Crystal record: ZrPd6Sb (P4/mmm)

The starting structure is a calculated one from the Alexandria database (agm005771055).

We optimised the atoms and lattice with plane-wave r2SCAN in our DFT code, keeping the symmetry. For comparison we relaxed it with PBEsol (our DFT code).

Computing times, on virtual CPUs of a shared AMD EPYC server
Method | k-points | One run
r2SCAN (our DFT code) | 7×7×10 | 70 s on 1 CPU
PBEsol (our DFT code) | 7×7×10 | 47 s on 1 CPU
TASK (VASP) | 7×7×10 | not given
r2SCAN+SOC (our DFT code) | 7×7×10 | 79 s on 2 CPUs
HSE06 (our DFT code) | 6×6×8 | 66 s on 6 CPUs
One run is the wall time to compute the 8-atom cell from scratch, at fixed geometry with those k-points, plus any analysis of its bands, orbitals and charges, which differs between methods.

The resistivity is only the part that phonons cause in a perfect, ordered crystal, by the Boltzmann equation with harmonic phonons and no thermal expansion. In tests, half of 74 compounds measured 1.1 to 2 times r2SCAN's value, or 1.2 to 2.1 times PBEsol's, in part from their defects. A quarter measured more, carbides often several times as much, and a few about a third less than was computed. The mean over directions is the inverse of the mean conductivity, and is near a polycrystal's value.

Formation energy (eV/atom): r2SCAN gives −0.595, PBEsol gives −0.612
Volume per atom (Å³): r2SCAN gives 16.13, PBEsol gives 15.76
Resistivity from phonons at 300 K (mean over directions), in μΩ cm: r2SCAN gives 45.2, PBEsol gives 43.6
Bulk modulus (GPa): PBEsol gives 184

It has no band gap in r2SCAN. It has none in HSE06 either.

At 0 K, r2SCAN finds no imaginary vibration in a supercell of 96 atoms.

The crystal is tetragonal (P4/mmm). Its primitive cell in extended XYZ format, in Å:
8
Lattice="5.6802 0 0 0 5.6802 0 0 0 3.9986" pbc="T T T"
Zr 0 0 0
Pd 0 2.84 0
Pd 2.84 0 0
Pd 1.395 1.395 1.999
Pd 4.286 4.286 1.999
Pd 4.286 1.395 1.999
Pd 1.395 4.286 1.999
Sb 2.84 2.84 0